Relaxed structures: Ta2WMoS8

One point defect at a time was put into Ta2WMoS8: S vacancy (site 2 of 4); Mo-on-Ta antisite (site 1 of 2); O interstitial. The perfect cell has 24 atoms. Its lattice was held, and the atoms relaxed.

Ta2WMoS8 (Pmm2), relaxed in PBE+D3(BJ) (VASP):
{"group": "Pmm2", "cell": {"a": 3.226, "b": 12.024, "c": 5.592}, "sites": [["Mo", "1b", 0, 0.5, 0.8326], ["S", "2g", 0, 0.1324, 0.8331], ["S", "2g", 0, 0.3718, 0.1672], ["S", "2h", 0.5, 0.1323, 0.3332], ["S", "2h", 0.5, 0.3717, 0.6665], ["Ta", "1a", 0, 0, 0.1664], ["Ta", "1c", 0.5, 0, 0.6664], ["W", "1d", 0.5, 0.5, 0.3347]]}

A neutral S vacancy (site 2 of 4) in Ta2WMoS8 (Pmm2), 24-atom cell, relaxed in PBE+D3(BJ) (VASP):
23
Lattice="-6.4511 0 0 3.2256 0 5.5922 0 12.0235 0" pbc="T T T"
S -3.207 1.599 0.943
S -0.019 1.599 0.943
Mo -3.225 6.018 0.938
Mo -0.001 6.018 0.938
S -3.227 10.359 0.932
S 0.001 10.359 0.932
Ta -4.838 11.984 1.71
S -4.838 4.472 1.866
S -1.613 4.472 1.866
S -4.838 7.56 1.87
S -1.613 7.558 1.866
Ta -1.613 11.984 1.865
S -1.613 1.598 3.706
W -1.613 6.017 3.721
W 1.613 6.014 3.721
S -1.613 10.359 3.729
S 1.613 10.734 3.728
S -3.226 4.473 4.658
S 0 4.473 4.658
S -3.229 7.558 4.656
S 0.004 7.558 4.656
Ta -3.092 11.984 4.738
Ta -0.133 11.984 4.738

A neutral Mo-on-Ta antisite (site 1 of 2) in Ta2WMoS8 (Pmm2), 24-atom cell, relaxed in PBE+D3(BJ) (VASP):
{"group": "Amm2", "cell": {"a": 12.024, "b": 6.451, "c": 11.184}, "sites": [["Mo", "2a", 0, 0, 0.4167], ["Mo", "2b", 0.5, 0, 0.0839], ["Mo", "2b", 0.5, 0, 0.5839], ["S", "4c", 0.1304, 0, 0.5818], ["S", "4c", 0.1334, 0, 0.0833], ["S", "4c", 0.3718, 0, 0.4166], ["S", "4c", 0.3718, 0, 0.9166], ["S", "8f", 0.1303, 0.2477, 0.334], ["S", "8f", 0.3717, 0.25, 0.1669], ["Ta", "2a", 0, 0, 0.9183], ["Ta", "4d", 0, 0.2476, 0.1657], ["W", "4e", 0.5, 0.25, 0.3328]]}

A neutral O interstitial in Ta2WMoS8 (Pmm2), 24-atom cell, relaxed in PBE+D3(BJ) (VASP) (doubtful: the cell, or its vacuum, may be too small for this result):
25
Lattice="-6.4511 0 0 3.2256 0 5.5922 0 12.0235 0" pbc="T T T"
S -3.226 10.542 0.777
S 0 10.398 0.867
Mo -3.226 6.014 1.001
Mo 0 6.007 1.011
S 0 1.668 1.092
S -3.226 1.727 1.242
S -4.839 4.472 1.934
S -1.613 4.472 1.934
S -4.838 7.555 1.928
S -1.613 7.555 1.928
Ta -4.871 11.998 1.905
Ta -1.581 11.998 1.905
O 0 11.408 3.199
S -4.269 10.239 3.624
S -2.182 10.239 3.624
S -1.673 1.722 3.835
S 1.673 1.722 3.835
W -1.612 6.012 3.786
W 1.612 6.012 3.786
S -3.226 4.471 4.728
S 0 4.476 4.723
S -3.226 7.53 4.74
S 0 7.561 4.716
Ta -3.226 0.143 4.803
Ta 0 0.364 4.845
